Computed properties of InCuSb2 (Cmmm)

InCuSb2 was modelled from InAuSb2 (P2/m) by replacing Au by Cu.

Structure relaxed by PBEsol in our DFT code. Relaxed separately: the machine-learned potential PET-OMAD-S.

Computing times, on virtual CPUs of a shared Intel Xeon server
Method | k-points | One run
PBEsol (our DFT code) | 8×9×8 | 55 s on 1 CPU
r2SCAN (our DFT code) | 8×9×8 | 46 s on 1 CPU
TM (VASP) | 8×9×8 | not given
HSE06 (our DFT code) | 7×7×7 | 59 s on 4 CPUs
PET-OMAD-S | n/a | under 1 s on 1 CPU
One run is the wall time to compute the 4-atom cell from scratch, at fixed geometry with those k-points, plus any analysis of its bands, orbitals and charges, which differs between methods.

PBEsol: This metal's shear constants change too much with the k-mesh or smearing to give. The plasma energy is the unscreened one, from the bands' slopes on the Fermi surface, which was sampled on a fine grid of its own, and not on the k-mesh. It is not the plasmon's energy, which is shifted by transitions between bands. Among metals that have been measured, Drude fits to optical data mostly come within 10% of such values for simple and noble metals. They are up to about 40% lower for transition metals and their compounds, and lower still for strongly correlated ones. The mean over directions is a root mean square. The product ρλ of resistivity and mean free path follows from the Fermi surface alone, which was sampled on a fine grid of its own, and not on the k-mesh. It assumes one mean free path λ for all electrons, and gives neither ρ nor λ by itself. The smaller it is, the less resistivity a thin film's or wire's surfaces add. As a guide to real films it is rough: among metals that have been measured, fits to resistivity against thickness match it for some, and are larger for most, at times tenfold. The mean over directions is a harmonic one.

Method | Formation energy (eV/atom) | Volume per atom (Å³) | Drude plasma energy (mean over directions), in eV | Resistivity times mean free path, ρλ (mean over directions), in 10⁻¹⁶ Ω m²
PBEsol | 0.078 | 24.29 | 6.82 | 10.9
PET-OMAD-S | 0.078 | 24.11 | n/a | n/a

It has no band gap in PBEsol. It has none in HSE06 either.

At 0 K, PET-OMAD-S finds almost no stiffness against one strain. In PBEsol it is unstable against its elements.

The crystal is orthorhombic (Cmmm). Its primitive cell in POSCAR format:
InCuSb2
1.0
5.1931 0 -0.3729
0 4.0082 0
-1.9905 0 4.8107
In Sb Cu
1 2 1
Direct
0.5 0 0.5
0.1843 0.5 0.8157
0.8157 0.5 0.1843
0 0 0